Relaxed structures from a DFT study of GaAs (F-43m) with Sn on 3.12% of the Ga sites (6.9×10²⁰ cm⁻³); periodic array of neutral dopants, at the undoped r2SCAN lattice

They can include metastable forms, forms that only their symmetry keeps from distorting, and reference structures, such as a clean host or a free molecule. Many lattices were held, and may come from another functional.

A doped cell (32 As, 31 Ga and 1 Sn atoms), relaxed in r2SCAN on the undoped crystal's lattice:
64
Lattice="11.336 0 0 0 11.336 0 0 0 11.336" pbc="T T T"
Sn 0 0.001 0
Ga 5.668 0.001 0.001
Ga 8.467 2.868 0.018
Ga 5.668 5.667 0.001
Ga 11.335 5.668 0.002
Ga 2.867 8.469 0.019
As 7.078 1.419 1.418
As 4.262 4.261 1.423
As 9.917 4.257 1.419
As 1.418 7.079 1.418
As 7.074 7.073 1.423
As 4.258 9.917 1.419
As 1.504 1.504 1.505
As 9.832 9.832 1.504
Ga 5.669 2.838 2.839
Ga 2.839 5.67 2.836
Ga 8.498 5.667 2.839
Ga 5.668 8.497 2.838
Ga 8.468 0.019 2.867
Ga 11.317 2.869 2.869
Ga 0.02 8.47 2.869
Ga 2.868 11.316 2.868
As 4.262 1.422 4.261
As 9.917 1.419 4.257
As 1.423 4.263 4.261
As 7.084 4.252 4.253
As 4.252 7.084 4.253
As 9.914 7.074 4.261
As 1.419 9.918 4.259
As 7.074 9.913 4.261
Ga -0.001 0.002 5.668
Ga 5.667 -0.001 5.668
Ga 2.839 2.84 5.666
Ga 8.498 2.837 5.669
Ga 0 5.668 5.668
Ga 5.667 5.669 5.669
Ga 2.838 8.497 5.67
Ga 8.498 8.497 5.667
As 1.419 1.42 7.077
As 7.075 1.421 7.074
As 4.252 4.252 7.084
As 9.914 4.261 7.074
As 1.422 7.073 7.076
As 7.084 7.085 7.084
As 4.261 9.913 7.075
As 9.918 9.917 7.078
Ga 2.867 0.021 8.467
Ga 5.669 2.838 8.497
Ga 0.021 2.869 8.468
Ga 2.838 5.667 8.499
Ga 8.499 5.669 8.497
Ga 5.667 8.497 8.499
Ga 11.316 8.468 8.468
Ga 8.469 11.315 8.468
As 9.832 1.504 9.831
As 1.504 9.833 9.832
As 4.258 1.418 9.917
As 1.418 4.258 9.919
As 7.075 4.262 9.912
As 4.261 7.074 9.915
As 9.917 7.078 9.918
As 7.078 9.918 9.919
Ga 2.868 2.867 11.316
Ga 8.467 8.467 11.317
